Relaxed structures: ZrVSi2O7

One point defect at a time was put into ZrVSi2O7: Zr interstitial; H interstitial. The perfect cell has 33 atoms. Its lattice was held, and the atoms relaxed.

ZrVSi2O7 (C2), spin-polarized, relaxed in r2SCAN (VASP):
{"group": "C2", "cell": {"a": 6.547, "b": 8.508, "c": 4.73, "beta": 101.99}, "sites": [["O", "2b", 0, 0.6871, 0.5], ["O", "4c", 0.1115, 0.1853, 0.2835], ["O", "4c", 0.229, 0.8451, 0.2116], ["O", "4c", 0.2445, 0.5312, 0.2172], ["Si", "4c", 0.2223, 0.6873, 0.4079], ["V", "2a", 0, 0.3742, 0], ["Zr", "2a", 0, 0.0004, 0]]}

A neutral Zr interstitial in ZrVSi2O7 (C2), 33-atom cell, spin-polarized, relaxed in r2SCAN (VASP):
34
Lattice="-5.578 0 -4.6104 -4.2421 -4.2539 4.6389 -4.2421 4.2539 4.6389" pbc="T T T"
O -7.322 1.6 -1.362
O -5.046 0.327 -0.984
O -8.06 -1.229 -0.851
Zr -6.845 0.127 0.06
Zr -3.684 -0.949 0.198
O -1.689 0.123 0.87
O -8.698 0.472 1.034
O -5.747 -1.388 1.118
O -8.303 3.139 1.126
O -9.358 -2.546 1.358
O -6.17 1.607 1.357
Si -2.236 1.44 1.709
O -3.785 0.812 1.752
Si -8.838 1.831 1.906
Si -5.716 -2.763 2.022
O -10.403 2.106 2.265
Si -5.07 1.479 2.515
O -7.157 -3.083 2.657
Si -8.697 -2.646 2.82
Si -11.843 1.752 2.919
O -4.506 2.832 3.174
O -4.774 -2.622 3.33
O -8.239 1.68 3.374
O -8.836 -1.281 3.668
O -11.859 0.373 3.693
O -5.583 0.474 3.708
V -10.756 -1.095 4.626
Zr -13.83 0.076 4.599
V -4.417 -1.037 4.69
Zr -7.622 0.193 4.698
V -5.631 2.304 4.853
O -6.402 -1.416 5.544
O -9.515 0.277 5.677
O -7.15 1.692 6.177

A neutral Zr interstitial in ZrVSi2O7 (C2), 33-atom cell, spin-polarized, relaxed in PBEsol (VASP):
34
Lattice="-5.5147 0 -4.6596 -4.1924 -4.2084 4.6863 -4.1924 4.2084 4.6863" pbc="T T T"
O -7.213 1.621 -1.357
O -4.93 0.326 -0.982
O -8.02 -1.176 -0.815
Zr -6.741 0.157 0.069
Zr -3.534 -0.929 0.182
O -1.643 0.046 0.902
O -5.58 -1.328 1.077
O -8.576 0.44 1.097
O -8.211 3.132 1.138
O -6.063 1.668 1.345
O -9.404 -2.526 1.374
Si -2.121 1.404 1.74
O -3.681 0.736 1.751
Si -5.611 -2.691 2.017
Si -8.745 1.821 1.95
O -10.328 2.141 2.275
Si -4.97 1.405 2.491
O -7.101 -2.919 2.569
Si -8.651 -2.569 2.824
Si -11.767 1.768 2.966
O -4.37 2.661 3.298
O -4.731 -2.585 3.399
O -8.149 1.706 3.434
O -5.592 0.391 3.618
O -8.795 -1.205 3.687
O -11.753 0.373 3.739
Zr -13.719 0.012 4.622
V -10.643 -1.066 4.678
V -4.421 -0.97 4.771
Zr -7.474 0.197 4.767
V -5.555 2.03 4.945
O -6.333 -1.436 5.563
O -9.394 0.251 5.755
O -7.143 1.722 6.256

A neutral H interstitial in ZrVSi2O7 (C2), 33-atom cell, spin-polarized, relaxed in r2SCAN (VASP):
34
Lattice="-5.578 0 -4.6104 -4.2421 -4.2539 4.6389 -4.2421 4.2539 4.6389" pbc="T T T"
O -7.107 1.609 -1.265
O -7.874 -1.287 -0.88
O -4.675 0.339 -0.942
V -3.327 -1.019 0.028
V -9.795 -1.04 0.051
Zr -6.548 0.092 0.105
O -5.22 -1.271 1.034
O -1.874 0.241 1.028
O -8.474 0.348 1.073
O -8.38 3.108 1.212
O -9.375 -2.666 1.326
O -6.14 1.613 1.417
Si -2.201 1.623 1.85
Si -5.477 -2.624 1.948
Si -8.737 1.7 1.968
O -3.81 1.722 1.951
O -10.31 1.774 2.338
O -7.026 -2.534 2.379
Si -8.59 -2.616 2.753
Si -11.847 1.647 2.81
Si -5.189 1.787 2.864
O -4.664 -2.66 3.368
O -8.029 1.6 3.443
O -5.851 3.215 3.445
O -8.865 -1.271 3.679
O -12.13 0.275 3.661
O -5.58 0.391 3.689
H -4.056 2.211 4.105
Zr -4.269 4.116 4.601
V -10.784 -1.051 4.719
Zr -7.497 0.018 4.669
O -6.101 -1.29 5.585
O -9.408 0.318 5.663
O -7.06 1.618 5.977

A neutral H interstitial in ZrVSi2O7 (C2), 33-atom cell, spin-polarized, relaxed in PBEsol (VASP):
34
Lattice="-5.5147 0 -4.6596 -4.1924 -4.2084 4.6863 -4.1924 4.2084 4.6863" pbc="T T T"
O -7.011 1.6 -1.281
O -4.597 0.299 -0.95
O -7.795 -1.262 -0.882
V -9.674 -1.044 0.044
V -3.277 -1.044 0.026
Zr -6.467 0.094 0.11
O -5.13 -1.25 1.033
O -1.875 0.231 1.034
O -8.394 0.312 1.069
O -8.247 3.087 1.196
O -9.284 -2.65 1.345
O -6.097 1.593 1.462
Si -2.15 1.628 1.862
O -3.764 1.811 1.949
Si -5.393 -2.598 1.965
Si -8.618 1.677 1.971
O -10.204 1.814 2.305
O -6.937 -2.436 2.427
Si -8.505 -2.591 2.791
Si -11.726 1.629 2.835
Si -5.125 1.772 2.907
O -4.577 -2.64 3.402
O -7.954 1.565 3.475
O -5.807 3.195 3.508
O -8.809 -1.254 3.733
O -11.963 0.248 3.702
O -5.503 0.358 3.724
H -3.997 2.158 4.153
Zr -7.422 0.005 4.715
Zr -4.219 4.072 4.66
V -10.667 -1.08 4.769
O -5.982 -1.245 5.628
O -9.34 0.278 5.721
O -7.024 1.596 6.044
